Relaxed structures: CdTe

In CdTe, one Cd atom in 16 was replaced by Li, Al or Hg. All runs used one cell of 32 atoms, in which the atoms and the lattice relaxed.

Li substituting for Cd in CdTe (F-43m), 1 in 16, relaxed in r2SCAN (VASP):
{"group": "I-43m", "cell": {"a": 13.075}, "sites": [["Cd", "6b", 0, 0, 0.5], ["Cd", "24g", 0.0035, 0.248, 0.752], ["Li", "2a", 0, 0, 0], ["Te", "8c", 0.121, 0.121, 0.879], ["Te", "24g", 0.125, 0.125, 0.3742]]}

Li substituting for Cd in CdTe (F-43m), 1 in 16, relaxed in PBEsol (VASP):
{"group": "I-43m", "cell": {"a": 12.939}, "sites": [["Cd", "6b", 0, 0, 0.5], ["Cd", "24g", 0.0035, 0.2481, 0.7519], ["Li", "2a", 0, 0, 0], ["Te", "8c", 0.1207, 0.1207, 0.8793], ["Te", "24g", 0.125, 0.125, 0.3741]]}

Al substituting for Cd in CdTe (F-43m), 1 in 16, relaxed in r2SCAN (VASP):
{"group": "I-43m", "cell": {"a": 13.142}, "sites": [["Al", "2a", 0, 0, 0], ["Cd", "6b", 0, 0, 0.5], ["Cd", "24g", 0.0024, 0.249, 0.249], ["Te", "8c", 0.1177, 0.1177, 0.8823], ["Te", "24g", 0.124, 0.3738, 0.6262]]}

Hg substituting for Cd in CdTe (F-43m), 1 in 16, relaxed in r2SCAN (VASP):
{"group": "I-43m", "cell": {"a": 13.127}, "sites": [["Cd", "6b", 0, 0, 0.5], ["Cd", "24g", 0.0002, 0.25, 0.25], ["Hg", "2a", 0, 0, 0], ["Te", "8c", 0.1254, 0.1254, 0.8746], ["Te", "24g", 0.125, 0.375, 0.625]]}

Hg substituting for Cd in CdTe (F-43m), 1 in 16, relaxed in PBEsol (VASP):
{"group": "I-43m", "cell": {"a": 12.998}, "sites": [["Cd", "6b", 0, 0, 0.5], ["Cd", "24g", 0.0001, 0.2501, 0.2501], ["Hg", "2a", 0, 0, 0], ["Te", "8c", 0.1254, 0.1254, 0.8746], ["Te", "24g", 0.125, 0.125, 0.375]]}
